Relaxed structures: Cr2MoVO6

In Cr2MoVO6, one Cr atom in 8 (site 2 of 2) was replaced by Sb, Au or Bi. All runs used one cell of 40 atoms, in which the atoms and the lattice relaxed.

Cr2MoVO6 (R3), spin-polarized, relaxed in PBEsol:
{"group": "R3", "cell": {"a": 4.71, "c": 14.778}, "sites": [["Cr", "3a", 0, 0, 0.491], ["Cr", "3a", 0, 0, 0.9903], ["Mo", "3a", 0, 0, 0.8134], ["O", "9b", 0.0005, 0.3327, 0.5704], ["O", "9b", 0.0142, 0.6765, 0.0675], ["V", "3a", 0, 0, 0.3129]]}

Cr2MoVO6 (R3), spin-polarized, relaxed in HSE06 (doubtful: it relaxed to a cell whose proportions differ from the given one's by over 8%):
{"group": "R3", "cell": {"a": 5.032, "c": 13.945}, "sites": [["Cr", "3a", 0, 0, 0.4985], ["Cr", "3a", 0, 0, 0.9977], ["Mo", "3a", 0, 0, 0.805], ["O", "9b", 0.0245, 0.3472, 0.5713], ["O", "9b", 0.0419, 0.6851, 0.0677], ["V", "3a", 0, 0, 0.303]]}

Sb substituting for Cr (site 2 of 2) in Cr2MoVO6 (R3), 1 in 8, spin-polarized, relaxed in PBEsol:
{"group": "R3", "cell": {"a": 9.678, "c": 14.623}, "sites": [["Cr", "3a", 0, 0, 0.0216], ["Cr", "9b", 0.0134, 0.5069, 0.5108], ["Cr", "9b", 0.1736, 0.351, 0.3359], ["Mo", "3a", 0, 0, 0.1979], ["Mo", "9b", 0.1782, 0.8157, 0.5198], ["O", "9b", 0.0024, 0.6585, 0.6008], ["O", "9b", 0.0049, 0.1582, 0.9388], ["O", "9b", 0.006, 0.8448, 0.7578], ["O", "9b", 0.0082, 0.3401, 0.4292], ["O", "9b", 0.0131, 0.8051, 0.4236], ["O", "9b", 0.0132, 0.1727, 0.593], ["O", "9b", 0.1556, 0.4806, 0.9367], ["O", "9b", 0.1673, 0.161, 0.1065], ["Sb", "3a", 0, 0, 0.4815], ["V", "3a", 0, 0, 0.6789], ["V", "9b", 0.0191, 0.5081, 0.6921]]}

Sb substituting for Cr (site 2 of 2) in Cr2MoVO6 (R3), 1 in 8, spin-polarized, relaxed in HSE06 (doubtful: it relaxed to a cell whose proportions differ from the given one's by over 8%):
{"group": "R3", "cell": {"a": 10.223, "c": 13.949}, "sites": [["Cr", "3a", 0, 0, 0.0054], ["Cr", "9b", 0.1649, 0.3345, 0.8356], ["Cr", "9b", 0.1671, 0.8274, 0.334], ["Mo", "3a", 0, 0, 0.1984], ["Mo", "9b", 0.1697, 0.8248, 0.5287], ["O", "9b", 0.0117, 0.8051, 0.4271], ["O", "9b", 0.0132, 0.3376, 0.4289], ["O", "9b", 0.0223, 0.6827, 0.9315], ["O", "9b", 0.0234, 0.1761, 0.9326], ["O", "9b", 0.154, 0.0015, 0.5999], ["O", "9b", 0.1549, 0.4795, 0.935], ["O", "9b", 0.1578, 0.1485, 0.0977], ["O", "9b", 0.1636, 0.669, 0.4288], ["Sb", "3a", 0, 0, 0.4865], ["V", "3a", 0, 0, 0.697], ["V", "9b", 0.007, 0.5014, 0.6962]]}

Au substituting for Cr (site 2 of 2) in Cr2MoVO6 (R3), 1 in 8, spin-polarized, relaxed in PBEsol:
{"group": "R3", "cell": {"a": 9.768, "c": 14.261}, "sites": [["Au", "3a", 0, 0, 0.4263], ["Cr", "3a", 0, 0, 0.0238], ["Cr", "9b", 0.0191, 0.5091, 0.5103], ["Cr", "9b", 0.1737, 0.3512, 0.3356], ["Mo", "3a", 0, 0, 0.2013], ["Mo", "9b", 0.1765, 0.3554, 0.5233], ["O", "9b", 0.0001, 0.8459, 0.7585], ["O", "9b", 0.001, 0.3259, 0.7622], ["O", "9b", 0.0046, 0.6588, 0.6029], ["O", "9b", 0.0076, 0.1591, 0.9401], ["O", "9b", 0.0135, 0.7952, 0.4292], ["O", "9b", 0.0146, 0.1753, 0.5956], ["O", "9b", 0.1517, 0.4748, 0.9341], ["O", "9b", 0.1684, 0.1599, 0.1087], ["V", "3a", 0, 0, 0.6714], ["V", "9b", 0.0146, 0.508, 0.6968]]}

Au substituting for Cr (site 2 of 2) in Cr2MoVO6 (R3), 1 in 8, spin-polarized, relaxed in HSE06:
{"group": "R3", "cell": {"a": 10.179, "c": 13.904}, "sites": [["Au", "3a", 0, 0, 0.431], ["Cr", "3a", 0, 0, 0.0058], ["Cr", "9b", 0.0013, 0.5006, 0.5021], ["Cr", "9b", 0.1719, 0.344, 0.3355], ["Mo", "3a", 0, 0, 0.1978], ["Mo", "9b", 0.1666, 0.335, 0.5334], ["O", "9b", 0.0108, 0.1671, 0.6061], ["O", "9b", 0.0149, 0.3387, 0.4314], ["O", "9b", 0.0158, 0.8007, 0.4302], ["O", "9b", 0.0192, 0.6796, 0.9324], ["O", "9b", 0.0196, 0.176, 0.9328], ["O", "9b", 0.1524, 0.4764, 0.933], ["O", "9b", 0.1575, 0.1509, 0.0974], ["O", "9b", 0.1701, 0.6765, 0.4325], ["V", "3a", 0, 0, 0.6877], ["V", "9b", 0.0007, 0.499, 0.6975]]}

Bi substituting for Cr (site 2 of 2) in Cr2MoVO6 (R3), 1 in 8, spin-polarized, relaxed in PBEsol:
{"group": "R3", "cell": {"a": 9.723, "c": 14.601}, "sites": [["Bi", "3a", 0, 0, 0.4762], ["Cr", "3a", 0, 0, 0.0213], ["Cr", "9b", 0.0134, 0.5057, 0.5106], ["Cr", "9b", 0.1758, 0.3533, 0.3355], ["Mo", "3a", 0, 0, 0.1992], ["Mo", "9b", 0.1782, 0.8151, 0.5197], ["O", "9b", 0.0032, 0.6579, 0.6004], ["O", "9b", 0.0051, 0.1581, 0.9385], ["O", "9b", 0.0068, 0.846, 0.7579], ["O", "9b", 0.0081, 0.3388, 0.4294], ["O", "9b", 0.0124, 0.7959, 0.4229], ["O", "9b", 0.0152, 0.1756, 0.5944], ["O", "9b", 0.1553, 0.4802, 0.9381], ["O", "9b", 0.1663, 0.1583, 0.1069], ["V", "3a", 0, 0, 0.6781], ["V", "9b", 0.0221, 0.51, 0.6925]]}

Bi substituting for Cr (site 2 of 2) in Cr2MoVO6 (R3), 1 in 8, spin-polarized, relaxed in HSE06 (doubtful: it relaxed to a cell whose proportions differ from the given one's by over 8%):
{"group": "R3", "cell": {"a": 10.237, "c": 13.991}, "sites": [["Bi", "3a", 0, 0, 0.4802], ["Cr", "3a", 0, 0, 0.0051], ["Cr", "9b", 0.165, 0.3346, 0.8354], ["Cr", "9b", 0.168, 0.8271, 0.3341], ["Mo", "3a", 0, 0, 0.1981], ["Mo", "9b", 0.1698, 0.8244, 0.529], ["O", "9b", 0.0007, 0.1569, 0.6027], ["O", "9b", 0.011, 0.8011, 0.4262], ["O", "9b", 0.0123, 0.3363, 0.4297], ["O", "9b", 0.0224, 0.683, 0.9311], ["O", "9b", 0.0236, 0.1761, 0.9323], ["O", "9b", 0.1556, 0.4802, 0.9358], ["O", "9b", 0.1575, 0.1477, 0.0974], ["O", "9b", 0.1641, 0.6689, 0.4292], ["V", "3a", 0, 0, 0.696], ["V", "9b", 0.0085, 0.5019, 0.6957]]}
